Relaxed structures: Cd3SeTe2

Films of Cd3SeTe2 with (100) faces were cut to different thicknesses. Each has the bulk's composition, and bare surfaces. Indices refer to the conventional cell of the ordered crystal (Imm2). On the cubic axes of the simpler crystal in which Se and Te aren't told apart, (100) is of the type {110}. The in-plane lattice was held at the bulk's, and all atoms relaxed.

The (100) surface of Cd3SeTe2 (Imm2), 4.5 Å film, relaxed in PBEsol (GPAW):
12
Lattice="6.3204 0 0 0 13.453 0 0 0 15.2512" pbc="T T F"
Te 1.818 2.283 6.158
Te 1.818 11.17 6.158
Se 1.808 6.727 6.451
Cd 2.985 0 7.181
Cd 2.896 4.544 7.332
Cd 2.896 8.909 7.332
Cd 6.056 2.182 7.919
Cd 6.056 11.271 7.919
Cd 6.145 6.727 8.07
Se 4.969 0 8.8
Te 4.978 4.443 9.093
Te 4.978 9.01 9.093

The (100) surface of Cd3SeTe2 (Imm2), 6.8 Å film, relaxed in PBEsol (GPAW):
18
Lattice="6.3204 0 0 0 13.453 0 0 0 17.5024" pbc="T T F"
Te 1.582 2.219 6.277
Te 1.582 11.234 6.277
Se 1.581 6.727 6.418
Cd 3.022 0 7.025
Cd 2.841 4.555 6.98
Cd 2.841 8.898 6.98
Se 4.972 0 8.751
Cd 0.257 2.156 8.751
Te 4.96 4.483 8.751
Cd 0.356 6.727 8.751
Te 4.96 8.97 8.751
Cd 0.257 11.297 8.751
Cd 3.022 0 10.477
Cd 2.841 4.555 10.522
Cd 2.841 8.898 10.522
Se 1.581 6.727 11.084
Te 1.582 2.219 11.225
Te 1.582 11.234 11.225

The (100) surface of Cd3SeTe2 (Imm2), 9.0 Å film, relaxed in PBEsol (GPAW):
24
Lattice="6.3204 0 0 0 13.453 0 0 0 19.7536" pbc="T T F"
Te 1.617 2.23 6.205
Te 1.617 11.223 6.205
Se 1.587 6.727 6.415
Cd 2.785 4.552 7.11
Cd 2.785 8.901 7.11
Cd 2.933 0 7.152
Cd 0.102 2.159 8.527
Cd 0.102 11.294 8.527
Cd 0.254 6.727 8.648
Se 4.895 0 8.843
Te 4.883 4.492 8.881
Te 4.883 8.961 8.881
Te 1.723 2.234 10.872
Se 1.734 6.727 10.911
Te 1.723 11.219 10.872
Cd 3.414 0 11.105
Cd 3.262 4.567 11.227
Cd 3.262 8.886 11.227
Cd 5.945 2.174 12.643
Cd 6.093 6.727 12.602
Cd 5.945 11.279 12.643
Se 4.748 0 13.338
Te 4.777 4.497 13.549
Te 4.777 8.956 13.549
